Relaxed structures: CdSnSiO5

In CdSnSiO5, one Si atom in 4 was replaced by Al, Ga or In. All runs used one cell of 32 atoms, in which the atoms and the lattice relaxed.

CdSnSiO5 (C2/c), relaxed in r2SCAN:
{"group": "C2/c", "cell": {"a": 6.763, "b": 8.711, "c": 7.271, "beta": 114.29}, "sites": [["Cd", "4e", 0, 0.3358, 0.75], ["O", "4e", 0, 0.0906, 0.75], ["O", "8f", 0.1069, 0.214, 0.1304], ["O", "8f", 0.1759, 0.4403, 0.4091], ["Si", "4e", 0, 0.3219, 0.25], ["Sn", "4a", 0, 0, 0]]}

CdSnSiO5 (C2/c), relaxed in PBEsol:
{"group": "C2/c", "cell": {"a": 6.785, "b": 8.699, "c": 7.288, "beta": 114.43}, "sites": [["Cd", "4e", 0, 0.3364, 0.75], ["O", "4e", 0, 0.0925, 0.75], ["O", "8f", 0.1082, 0.2142, 0.1307], ["O", "8f", 0.1755, 0.4419, 0.4099], ["Si", "4e", 0, 0.3221, 0.25], ["Sn", "4a", 0, 0, 0]]}

CdSnSiO5 (C2/c), relaxed in HISS:
{"group": "C2/c", "cell": {"a": 6.789, "b": 8.639, "c": 7.262, "beta": 114.68}, "sites": [["Cd", "4e", 0, 0.3333, 0.75], ["O", "4e", 0, 0.0886, 0.75], ["O", "8f", 0.0999, 0.2156, 0.1268], ["O", "8f", 0.1782, 0.4433, 0.4036], ["Si", "4e", 0, 0.3237, 0.25], ["Sn", "4a", 0, 0, 0]]}

Al substituting for Si in CdSnSiO5 (C2/c), 1 in 4, spin-polarized, relaxed in r2SCAN:
32
Lattice="-6.7688 0 0.0253 0.325 -4.3814 6.6577 0.325 4.3814 6.6577" pbc="T T T"
O -0.781 -0.788 1.674
O -3.433 -0.549 2.728
Sn -1.531 -0.035 3.351
O -6.342 0.403 3.905
O -4.506 2.56 4.14
O -1.194 -1.863 4.245
Si -2.295 -2.803 5.003
Cd -5.679 -1.452 5.015
O -2.295 0.773 5.003
Al -5.679 1.612 5.015
Cd -2.295 2.942 5.003
O -3.395 -1.863 5.76
O -0.083 2.56 5.866
O -1.599 -3.824 6.071
O -5.016 0.403 6.125
Sn 0.305 -4.354 6.659
Sn -3.058 -0.035 6.654
O -1.156 -0.549 7.278
O -4.557 3.884 7.309
O -2.772 1.879 7.479
O -6.125 -2.515 7.596
Cd -0.341 1.448 8.101
O -3.808 -0.788 8.332
Si -3.825 2.819 8.311
Si -0.439 -1.562 8.352
Cd -3.923 -2.933 8.562
O -4.908 1.866 9.093
O -1.492 -2.502 9.184
O 0.293 -0.497 9.354
Sn -4.569 0.027 10.004
O -2.665 0.557 10.592
O -5.354 0.799 11.673

Al substituting for Si in CdSnSiO5 (C2/c), 1 in 4, spin-polarized, relaxed in PBEsol:
32
Lattice="-6.7379 0 0.0144 0.3345 -4.3737 6.7022 0.3345 4.3737 6.7022" pbc="T T T"
O -0.791 -0.829 1.66
O -3.406 -0.548 2.74
Sn -1.485 -0.033 3.362
O -6.287 0.429 3.868
O -4.457 2.562 4.185
O -1.151 -1.842 4.3
Si -2.276 -2.783 5.032
Cd -5.645 -1.417 5.039
O -2.276 0.772 5.032
Al -5.645 1.587 5.039
Cd -2.276 2.937 5.032
O -3.4 -1.842 5.764
O -0.095 2.562 5.879
O -1.602 -3.819 6.116
O -5.003 0.429 6.21
Sn 0.308 -4.343 6.701
Sn -3.066 -0.033 6.703
O -1.146 -0.548 7.324
O -4.521 3.883 7.352
O -2.721 1.874 7.515
O -6.08 -2.519 7.646
Cd -0.255 1.419 8.044
Si -0.436 -1.566 8.415
O -3.761 -0.829 8.404
Si -3.781 2.808 8.351
Cd -3.962 -2.955 8.722
O -4.876 1.855 9.134
O -1.497 -2.5 9.252
O 0.304 -0.491 9.415
Sn -4.525 0.031 10.065
O -2.615 0.555 10.65
O -5.31 0.817 11.741

Al substituting for Si in CdSnSiO5 (C2/c), 1 in 4, spin-polarized, relaxed in HISS:
32
Lattice="-6.8137 0 0.0419 0.3106 -4.3595 6.5907 0.3106 4.3595 6.5907" pbc="T T T"
O -0.78 -0.769 1.682
O -3.437 -0.521 2.656
Sn -1.572 -0.051 3.32
O -6.376 0.378 3.949
O -4.556 2.549 4.094
O -1.237 -1.861 4.204
Si -2.322 -2.805 4.959
Cd -5.729 -1.508 4.98
O -2.322 0.737 4.959
Al -5.729 1.658 4.98
Cd -2.322 2.901 4.959
O -3.408 -1.861 5.714
O -0.088 2.549 5.823
O -1.613 -3.818 6.005
O -5.082 0.378 6.01
Sn 0.271 -4.333 6.6
Sn -3.072 -0.051 6.598
O -1.207 -0.521 7.261
O -4.654 3.886 7.274
O -2.891 1.875 7.356
O -6.216 -2.49 7.51
Cd -0.376 1.465 8.08
O -3.864 -0.769 8.236
Si -3.89 2.821 8.226
Si -0.444 -1.538 8.282
Cd -3.958 -2.895 8.428
O -4.931 1.87 9.04
O -1.443 -2.484 9.152
O 0.321 -0.473 9.234
Sn -4.605 0.027 9.908
O -2.721 0.541 10.503
O -5.418 0.754 11.57

Al substituting for Si in CdSnSiO5 (C2/c), 1 in 4, spin-polarized, relaxed in HSE06:
32
Lattice="-6.887 0 0.0465 0.3098 -4.3709 6.6329 0.3098 4.3709 6.6329" pbc="T T T"
O -0.793 -0.776 1.691
O -3.473 -0.515 2.676
Sn -1.589 -0.05 3.343
O -6.462 0.37 3.977
O -4.623 2.541 4.112
O -1.258 -1.875 4.226
Si -2.35 -2.817 4.992
Cd -5.794 -1.505 5.015
O -2.35 0.749 4.992
Al -5.794 1.644 5.015
Cd -2.35 2.912 4.992
O -3.442 -1.875 5.758
O -0.078 2.541 5.872
O -1.631 -3.842 6.037
O -5.125 0.37 6.054
Sn 0.271 -4.344 6.642
Sn -3.112 -0.05 6.641
O -1.228 -0.515 7.308
O -4.71 3.911 7.335
O -2.934 1.893 7.397
O -6.296 -2.486 7.554
Cd -0.371 1.466 8.122
Si -0.455 -1.536 8.334
O -3.908 -0.776 8.294
Si -3.935 2.834 8.283
Cd -4.02 -2.905 8.495
O -4.981 1.885 9.11
O -1.457 -2.478 9.22
O 0.319 -0.46 9.282
Sn -4.661 0.027 9.975
O -2.76 0.529 10.58
O -5.484 0.762 11.648

Ga substituting for Si in CdSnSiO5 (C2/c), 1 in 4, spin-polarized, relaxed in r2SCAN:
32
Lattice="-6.7828 0 0.0466 0.3048 -4.3994 6.659 0.3048 4.3994 6.659" pbc="T T T"
O -0.777 -0.779 1.691
O -3.447 -0.546 2.721
Sn -1.557 -0.033 3.367
O -6.352 0.347 3.879
O -4.464 2.589 4.115
O -1.217 -1.869 4.251
Si -2.315 -2.808 5.012
Cd -5.706 -1.48 5.035
O -2.315 0.782 5.012
Ga -5.706 1.642 5.035
Cd -2.315 2.966 5.012
O -3.413 -1.869 5.772
O -0.166 2.589 5.909
O -1.623 -3.824 6.087
O -5.061 0.347 6.191
Sn 0.28 -4.356 6.666
Sn -3.073 -0.033 6.657
O -1.183 -0.546 7.303
O -4.601 3.882 7.313
O -2.803 1.883 7.499
O -6.159 -2.524 7.624
Cd -0.378 1.459 8.124
O -3.852 -0.779 8.332
Si -3.864 2.827 8.319
Si -0.461 -1.572 8.363
Cd -3.947 -2.94 8.558
O -4.949 1.875 9.105
O -1.522 -2.517 9.183
O 0.276 -0.517 9.37
Sn -4.605 0.043 10.017
O -2.702 0.575 10.595
O -5.401 0.785 11.694

Ga substituting for Si in CdSnSiO5 (C2/c), 1 in 4, spin-polarized, relaxed in PBEsol:
32
Lattice="-6.7742 0 0.0439 0.3074 -4.3903 6.6938 0.3074 4.3903 6.6938" pbc="T T T"
O -0.793 -0.81 1.683
O -3.439 -0.542 2.742
Sn -1.531 -0.032 3.381
O -6.325 0.352 3.865
O -4.447 2.584 4.147
O -1.191 -1.856 4.293
Si -2.31 -2.794 5.037
O -2.31 0.788 5.037
Cd -2.31 2.961 5.037
Cd -5.697 -1.456 5.059
Ga -5.697 1.62 5.059
O -3.428 -1.856 5.781
O -0.172 2.584 5.927
O -1.631 -3.825 6.121
O -5.069 0.352 6.253
Sn 0.28 -4.346 6.703
Sn -3.089 -0.032 6.692
O -1.18 -0.542 7.331
O -4.586 3.894 7.356
O -2.783 1.882 7.527
O -6.142 -2.522 7.669
Cd -0.331 1.439 8.088
Si -0.465 -1.569 8.41
O -3.827 -0.81 8.39
Si -3.847 2.821 8.358
Cd -3.981 -2.951 8.679
O -4.944 1.869 9.142
O -1.529 -2.509 9.241
O 0.274 -0.496 9.411
Sn -4.592 0.045 10.065
O -2.682 0.565 10.646
O -5.39 0.799 11.752

Ga substituting for Si in CdSnSiO5 (C2/c), 1 in 4, spin-polarized, relaxed in HISS:
32
Lattice="-6.8246 0 0.0566 0.2965 -4.3741 6.5968 0.2965 4.3741 6.5968" pbc="T T T"
O -0.785 -0.764 1.693
O -3.448 -0.514 2.65
Sn -1.586 -0.05 3.329
O -6.379 0.326 3.926
O -4.504 2.573 4.073
O -1.255 -1.866 4.207
Si -2.337 -2.808 4.969
Cd -5.749 -1.536 4.997
O -2.337 0.737 4.969
Ga -5.749 1.691 4.997
Cd -2.337 2.916 4.969
O -3.419 -1.866 5.73
O -0.17 2.573 5.864
O -1.63 -3.816 6.02
O -5.12 0.326 6.069
Sn 0.249 -4.335 6.617
Sn -3.088 -0.05 6.608
O -1.225 -0.514 7.288
O -4.688 3.884 7.279
O -2.916 1.88 7.376
O -6.242 -2.495 7.534
Cd -0.416 1.478 8.108
O -3.888 -0.764 8.244
Si -3.918 2.83 8.238
Si -0.459 -1.544 8.296
Cd -3.962 -2.897 8.427
O -4.96 1.879 9.057
O -1.462 -2.494 9.159
O 0.311 -0.49 9.256
Sn -4.626 0.04 9.917
O -2.747 0.559 10.514
O -5.453 0.735 11.594

Ga substituting for Si in CdSnSiO5 (C2/c), 1 in 4, spin-polarized, relaxed in HSE06:
32
Lattice="-6.8984 0 0.0634 0.2934 -4.3863 6.6373 0.2934 4.3863 6.6373" pbc="T T T"
O -0.795 -0.77 1.704
O -3.483 -0.508 2.668
Sn -1.604 -0.048 3.353
O -6.464 0.314 3.951
O -4.566 2.568 4.092
O -1.278 -1.882 4.229
Si -2.367 -2.82 5.002
Cd -5.816 -1.535 5.033
O -2.367 0.749 5.002
Ga -5.816 1.68 5.033
Cd -2.367 2.927 5.002
O -3.455 -1.882 5.775
O -0.168 2.568 5.911
O -1.651 -3.839 6.053
O -5.168 0.314 6.116
Sn 0.245 -4.346 6.657
Sn -3.13 -0.048 6.65
O -1.25 -0.508 7.336
O -4.748 3.912 7.34
O -2.961 1.898 7.414
O -6.327 -2.493 7.579
Cd -0.414 1.478 8.153
Si -0.474 -1.542 8.347
O -3.938 -0.77 8.3
Si -3.966 2.844 8.294
Cd -4.027 -2.909 8.488
O -5.012 1.894 9.125
O -1.479 -2.488 9.227
O 0.307 -0.474 9.301
Sn -4.686 0.04 9.984
O -2.789 0.547 10.588
O -5.523 0.742 11.671

In substituting for Si in CdSnSiO5 (C2/c), 1 in 4, spin-polarized, relaxed in r2SCAN:
32
Lattice="-6.8205 0 0.0837 0.2714 -4.4466 6.6829 0.2714 4.4466 6.6829" pbc="T T T"
O -0.805 -0.768 1.717
O -3.501 -0.518 2.688
Sn -1.611 -0.036 3.386
O -6.42 0.22 3.851
O -1.268 -1.887 4.258
Si -2.354 -2.817 5.044
O -2.354 0.781 5.044
Cd -2.354 3.021 5.044
Cd -5.764 -1.549 5.085
In -5.764 1.705 5.085
O -3.44 -1.887 5.829
O -0.357 2.681 6.022
O -1.672 -3.809 6.138
O -5.108 0.22 6.32
Sn 0.216 -4.376 6.708
Sn -3.097 -0.036 6.701
O -4.71 3.852 7.31
O -1.208 -0.518 7.399
O -2.885 1.889 7.568
O -6.221 -2.548 7.684
Cd -0.505 1.504 8.272
Si -0.479 -1.597 8.411
O -3.904 -0.768 8.37
Si -3.958 2.85 8.359
Cd -3.932 -2.943 8.498
O -1.552 -2.557 9.202
O -5.036 1.899 9.17
O 0.273 -0.595 9.46
Sn -4.653 0.07 10.062
O -2.765 0.637 10.632
O -4.079 -1.765 10.748
O -5.493 0.752 11.768

In substituting for Si in CdSnSiO5 (C2/c), 1 in 4, spin-polarized, relaxed in PBEsol:
32
Lattice="-6.8265 0 0.0926 0.263 -4.4378 6.6996 0.263 4.4378 6.6996" pbc="T T T"
O -0.808 -0.788 1.72
O -3.509 -0.508 2.704
Sn -1.607 -0.038 3.401
O -6.418 0.215 3.857
O -1.258 -1.879 4.289
Si -2.363 -2.81 5.059
Cd -5.776 -1.534 5.106
O -2.363 0.793 5.059
In -5.776 1.697 5.106
Cd -2.363 3.018 5.059
O -3.468 -1.879 5.83
O -0.37 2.671 6.034
O -1.692 -3.814 6.166
O -5.134 0.215 6.354
Sn 0.207 -4.364 6.726
Sn -3.118 -0.038 6.718
O -4.717 3.861 7.329
O -1.216 -0.508 7.415
O -2.886 1.887 7.585
O -6.229 -2.544 7.724
Cd -0.493 1.492 8.243
Si -0.494 -1.593 8.44
O -3.917 -0.788 8.399
Si -3.969 2.845 8.378
Cd -3.97 -2.946 8.575
O -1.576 -2.551 9.233
O -5.06 1.893 9.187
O 0.255 -0.577 9.49
Sn -4.669 0.074 10.093
O -2.77 0.623 10.653
O -4.093 -1.767 10.784
O -5.513 0.768 11.805

In substituting for Si in CdSnSiO5 (C2/c), 1 in 4, spin-polarized, relaxed in HISS:
32
Lattice="-6.8552 0 0.097 0.259 -4.4181 6.6247 0.259 4.4181 6.6247" pbc="T T T"
O -0.817 -0.75 1.72
O -3.502 -0.486 2.619
Sn -1.631 -0.049 3.353
O -6.442 0.204 3.916
O -1.308 -1.88 4.213
Si -2.376 -2.808 5.005
O -2.376 0.728 5.005
Cd -2.376 2.963 5.005
Cd -5.804 -1.602 5.053
In -5.804 1.762 5.053
O -3.445 -1.88 5.796
O -0.372 2.662 5.964
O -1.677 -3.792 6.074
O -5.166 0.204 6.191
Sn 0.177 -4.354 6.666
Sn -3.122 -0.049 6.657
O -4.803 3.837 7.277
O -1.251 -0.486 7.39
O -2.988 1.885 7.45
O -6.304 -2.523 7.609
Cd -0.54 1.525 8.221
O -3.936 -0.75 8.29
Si -4.01 2.849 8.283
Cd -3.954 -2.893 8.413
Si -0.484 -1.57 8.352
O -5.045 1.895 9.123
O -1.506 -2.533 9.184
O 0.309 -0.582 9.358
Sn -4.671 0.065 9.969
O -2.817 0.626 10.561
O -4.122 -1.756 10.67
O -5.545 0.7 11.678

In substituting for Si in CdSnSiO5 (C2/c), 1 in 4, spin-polarized, relaxed in HSE06:
32
Lattice="-6.945 0 0.1058 0.2544 -4.4246 6.665 0.2544 4.4246 6.665" pbc="T T T"
O -0.82 -0.755 1.736
O -3.536 -0.477 2.642
Sn -1.656 -0.045 3.38
O -6.557 0.184 3.937
O -4.46 2.647 4.059
O -1.344 -1.901 4.228
Si -2.414 -2.825 5.038
O -2.414 0.743 5.038
Cd -2.414 2.969 5.038
Cd -5.886 -1.598 5.091
In -5.886 1.734 5.091
O -3.484 -1.901 5.848
O -0.367 2.647 6.018
O -1.702 -3.824 6.102
O -5.215 0.184 6.246
Sn 0.174 -4.361 6.703
Sn -3.171 -0.045 6.697
O -1.291 -0.477 7.435
O -4.869 3.886 7.358
O -3.046 1.91 7.482
O -6.417 -2.511 7.65
O -4.007 -0.755 8.341
Cd -0.539 1.518 8.285
Si -4.065 2.865 8.342
Si -0.508 -1.56 8.4
Cd -4.033 -2.907 8.456
O -5.101 1.914 9.198
O -1.527 -2.514 9.259
O 0.297 -0.539 9.384
Sn -4.747 0.063 10.039
O -2.871 0.6 10.64
O -5.632 0.705 11.756
